Computed properties of In6N2P3As (Cm)

The starting structure is that of InP (F-43m), with 1/3 of the P replaced by N and 1/6 of the P replaced by As in one ordered arrangement.

How was it computed?
VASP relaxed the cell in r2SCAN, with PBE PAW potentials (N, P, As, In_d), a 520 eV cutoff, Gaussian smearing of 0.02 eV. A copy was also relaxed with PBEsol (VASP) and the machine-learned potential PET-OMat-S.

Computing times, on virtual CPUs of a shared Intel Xeon server
Method | k-points | One run
r2SCAN (VASP) | 5×5×4 | not given
r2SCAN (GPAW) | 5×5×4 | 31 min on 8 CPUs
PBEsol (VASP) | 5×5×4 | not given
r2SCAN-L (VASP) | 5×5×4 | not given
PET-OMat-S | n/a | under 1 s on 1 CPU
One run is the wall time to compute the 12-atom cell from scratch, at fixed geometry with those k-points, plus any analysis of its bands, orbitals and charges, which differs between methods.

The formation energy's elemental references include orthorhombic P.

Where are the atoms?
The crystal is monoclinic (Cm). Its primitive cell in extended XYZ format, in Å:
12
Lattice="3.4352 -5.976 0.0133 3.4352 5.976 0.0133 -2.2651 0 6.5042" pbc="T T T"
N 1.16 1.972 5.708
N 1.16 -1.972 5.708
P 2.327 -3.9 2.427
P 2.327 3.9 2.427
P 2.278 0 2.429
As 4.58 0 5.763
In 3.298 2.288 6.393
In 4.622 0 3.193
In 3.298 -2.288 6.393
In 1.167 1.98 3.505
In 0.302 0 6.389
In 1.167 -1.98 3.505

What does the calculation predict?
Property | Method and value
Formation energy (eV/atom) | r2SCAN gives −0.172, PBEsol gives −0.035, PET-OMat-S gives −0.040
Volume per atom (Å³) | r2SCAN gives 22.28, PBEsol gives 22.01, PET-OMat-S gives 22.98
Bulk modulus (GPa) | PET-OMat-S gives 68

It has no band gap in r2SCAN.

What is known of its stability?
At 0 K, PET-OMat-S finds no imaginary vibration at the zone centre.